Computed properties of ZrWCP (P3m1)

ZrWCP was modelled from ZrWCN (P3m1; itself made from NbN by substitution) by replacing N by P.

r2SCAN: meta-GGA DFT, gave the structure
PBEsol: plane-wave DFT, relaxed for itself

Computing times, on virtual CPUs of a shared Intel Xeon (Granite Rapids) server
Method | k-points | One run
r2SCAN | 13×13×6 | 53 s on 1 CPU
PBEsol | 13×13×6 | 41 s on 1 CPU
r2SCAN (second run) | 13×13×6 | 70 s on 1 CPU
One run is the wall time to compute the 4-atom cell from scratch, at fixed geometry with those k-points, plus any analysis of its bands, orbitals and charges, which differs between methods.

The formation energy's elemental references include diamond-cubic C and orthorhombic P. The plasma energy is the unscreened one, from the bands' slopes on the Fermi surface, which was sampled on a fine grid of its own, and not on the k-mesh. It is not the plasmon's energy, which is shifted by transitions between bands. Among metals that have been measured, Drude fits to optical data mostly come within 10% of such values for simple and noble metals. They are up to about 40% lower for transition metals and their compounds, and lower still for strongly correlated ones. The mean over directions is a root mean square, and can be far from the value in any one direction: here the values in the basal plane and along c differ by a factor of up to 1.7. Spin-orbit coupling can matter with W: in tests on metals with 5d elements, it lowered the plasma energy by 5% typically and 17% at most. The product ρλ of resistivity and mean free path follows from the Fermi surface alone, which was sampled on a fine grid of its own, and not on the k-mesh. It assumes one mean free path λ for all electrons, and gives neither ρ nor λ by itself. The smaller it is, the less resistivity a thin film's or wire's surfaces add. As a guide to real films it is rough: among metals that have been measured, fits to resistivity against thickness match it for some, and are larger for most, at times tenfold. The mean over directions is a harmonic one, and can be far from the value in any one direction: here the values in the basal plane and along c differ by a factor of up to 2.3. Spin-orbit coupling can matter with W: in tests on W and Pt, it raised ρλ by 10 to 25%.

The crystal is trigonal (P3m1). Its primitive cell in JSON:
{"lattice_angstrom": [[3.1907, 0.0, 0.0], [-1.5953, 2.7632, 0.0], [0.0, 0.0, 6.3639]], "species": ["C", "P", "Zr", "W"], "fractional": [[0.0, 0.0, 0.5198], [0.0, 0.0, 0.9666], [0.3333, 0.6667, 0.3066], [0.6667, 0.3333, 0.707]]}

Property | Method and value
Formation energy (eV/atom) | r2SCAN gives −0.531, PBEsol gives −0.553
Volume per atom (Å³) | r2SCAN gives 14.03, PBEsol gives 13.70
Drude plasma energy (mean over directions), in eV | r2SCAN gives 3.54, PBEsol gives 3.52
Resistivity times mean free path, ρλ (mean over directions), in 10⁻¹⁶ Ω m² | r2SCAN gives 13.2, PBEsol gives 12.1

It has no band gap in r2SCAN, and the states at the Fermi level are mainly Zr d and W d.

At 0 K, PBEsol finds it unstable against strain.